Relaxed structures: Ca5Mg

One point defect at a time was put into Ca5Mg: Mg vacancy; Ca-on-Mg antisite; Mg interstitial. The perfect cell has 36 atoms. Its lattice was held, and the atoms relaxed.

Ca5Mg (P-62m), relaxed in r2SCAN:
{"group": "P-62m", "cell": {"a": 6.608, "c": 6.184}, "sites": [["Ca", "2c", "1/3", "2/3", 0], ["Ca", "3g", 0, 0.3207, 0.5], ["Mg", "1a", 0, 0, 0]]}

A neutral Mg vacancy in Ca5Mg (P-62m), 36-atom cell, relaxed in r2SCAN:
{"group": "P-6m2", "cell": {"a": 11.445, "c": 12.369}, "sites": [["Ca", "6l", 0.3377, 0.0011, 0], ["Ca", "6m", 0.3341, 0.0001, 0.5], ["Ca", "6n", 0.108, 0.216, 0.2533], ["Ca", "6n", 0.1196, 0.5598, 0.2496], ["Ca", "6n", 0.4531, 0.2265, 0.2501], ["Mg", "1b", 0, 0, 0.5], ["Mg", "1c", "1/3", "2/3", 0], ["Mg", "1d", "1/3", "2/3", 0.5], ["Mg", "1e", "2/3", "1/3", 0], ["Mg", "1f", "2/3", "1/3", 0.5]]}

A neutral Mg vacancy in Ca5Mg (P-62m), 36-atom cell, relaxed in PBEsol:
{"group": "P-6m2", "cell": {"a": 11.226, "c": 12.183}, "sites": [["Ca", "6l", 0.3373, 0.0013, 0], ["Ca", "6m", 0.0002, 0.334, 0.5], ["Ca", "6n", 0.1084, 0.2168, 0.2523], ["Ca", "6n", 0.1184, 0.5592, 0.2496], ["Ca", "6n", 0.4522, 0.2261, 0.2506], ["Mg", "1b", 0, 0, 0.5], ["Mg", "1c", "1/3", "2/3", 0], ["Mg", "1d", "1/3", "2/3", 0.5], ["Mg", "1e", "2/3", "1/3", 0], ["Mg", "1f", "2/3", "1/3", 0.5]]}

A neutral Ca-on-Mg antisite in Ca5Mg (P-62m), 36-atom cell, relaxed in r2SCAN:
{"group": "P-6m2", "cell": {"a": 11.445, "c": 12.369}, "sites": [["Ca", "1a", 0, 0, 0], ["Ca", "6l", 0.0011, 0.3392, 0], ["Ca", "6m", 0.3352, 0.0016, 0.5], ["Ca", "6n", 0.1083, 0.2167, 0.2567], ["Ca", "6n", 0.1197, 0.5598, 0.2511], ["Ca", "6n", 0.452, 0.226, 0.2476], ["Mg", "1b", 0, 0, 0.5], ["Mg", "1c", "1/3", "2/3", 0], ["Mg", "1d", "1/3", "2/3", 0.5], ["Mg", "1e", "2/3", "1/3", 0], ["Mg", "1f", "2/3", "1/3", 0.5]]}

A neutral Ca-on-Mg antisite in Ca5Mg (P-62m), 36-atom cell, relaxed in PBEsol:
{"group": "P-6m2", "cell": {"a": 11.226, "c": 12.183}, "sites": [["Ca", "1a", 0, 0, 0], ["Ca", "6l", 0.0006, 0.3387, 0], ["Ca", "6m", 0.3348, 0.0013, 0.5], ["Ca", "6n", 0.1087, 0.2174, 0.256], ["Ca", "6n", 0.1185, 0.5593, 0.2509], ["Ca", "6n", 0.4511, 0.2255, 0.2481], ["Mg", "1b", 0, 0, 0.5], ["Mg", "1c", "1/3", "2/3", 0], ["Mg", "1d", "1/3", "2/3", 0.5], ["Mg", "1e", "2/3", "1/3", 0], ["Mg", "1f", "2/3", "1/3", 0.5]]}

A neutral Mg interstitial in Ca5Mg (P-62m), 36-atom cell, relaxed in r2SCAN:
37
Lattice="0 11.4454 0 -9.912 -5.7227 0 0 0 12.3687" pbc="T T T"
Mg -3.316 5.701 0.004
Ca -3.35 1.827 0.12
Ca -6.655 3.735 0.12
Ca -5.47 -1.948 2.737
Ca -8.864 0.011 2.737
Ca -2.24 7.565 3.029
Ca -2.09 0.007 3.08
Ca -8.86 3.916 3.08
Ca -2.296 3.861 3.072
Ca -5.42 5.665 3.072
Ca -8.805 -3.806 3.172
Ca -5.651 1.657 3.317
Mg -7.338 -1.265 5.205
Ca -3.506 -1.88 6.033
Ca -9.787 1.747 6.033
Ca -3.296 1.959 6.247
Ca -0.273 3.683 6.23
Ca -6.568 3.848 6.247
Mg -3.314 5.705 6.155
Ca -6.586 7.328 6.23
Mg -0.058 11.344 6.167
Mg -6.24 0.638 6.779
Ca -2.227 7.589 9.041
Ca -8.872 -3.922 9.186
Ca -5.58 -1.83 9.19
Ca -8.707 -0.025 9.19
Ca -2.15 0.023 9.229
Ca -8.817 3.872 9.229
Ca -2.249 3.92 9.367
Ca -5.393 5.735 9.367
Ca -5.488 1.94 9.553
Ca -0.069 7.609 12.203
Ca -3.288 9.467 12.203
Mg -6.649 -0.071 12.288
Ca -0.039 3.691 12.288
Ca -6.696 7.535 12.288
Mg -0.023 11.406 12.34

A neutral Mg interstitial in Ca5Mg (P-62m), 36-atom cell, relaxed in PBEsol:
37
Lattice="0 11.2258 0 -9.7218 -5.6129 0 0 0 12.183" pbc="T T T"
Mg -3.252 5.594 0
Ca -3.276 1.797 0.123
Ca -6.527 3.674 0.123
Ca -5.349 -1.918 2.672
Ca -8.709 0.022 2.672
Ca -2.061 0.004 3.037
Ca -8.688 3.83 3.037
Ca -2.241 3.781 3.037
Ca -5.327 5.563 3.037
Ca -2.194 7.426 2.968
Ca -8.634 -3.729 3.101
Ca -5.537 1.635 3.266
Mg -7.187 -1.223 5.08
Ca -3.443 -1.856 5.939
Ca -9.608 1.704 5.939
Ca -0.249 3.598 6.146
Mg -3.25 5.596 6.064
Ca -6.482 7.196 6.146
Mg -0.06 11.122 6.073
Ca -3.233 1.915 6.151
Ca -6.447 3.771 6.151
Mg -6.125 0.617 6.719
Ca -2.184 7.444 8.916
Ca -8.7 -3.843 9.075
Ca -5.467 -1.81 9.064
Ca -8.556 -0.026 9.064
Ca -2.122 0.017 9.084
Ca -8.646 3.784 9.084
Ca -2.204 3.83 9.221
Ca -5.303 5.619 9.221
Ca -5.377 1.913 9.433
Ca -0.064 7.476 12.014
Ca -3.215 9.296 12.014
Mg -6.519 -0.065 12.101
Ca -0.041 3.632 12.104
Ca -6.556 7.394 12.104
Mg -0.021 11.19 12.155
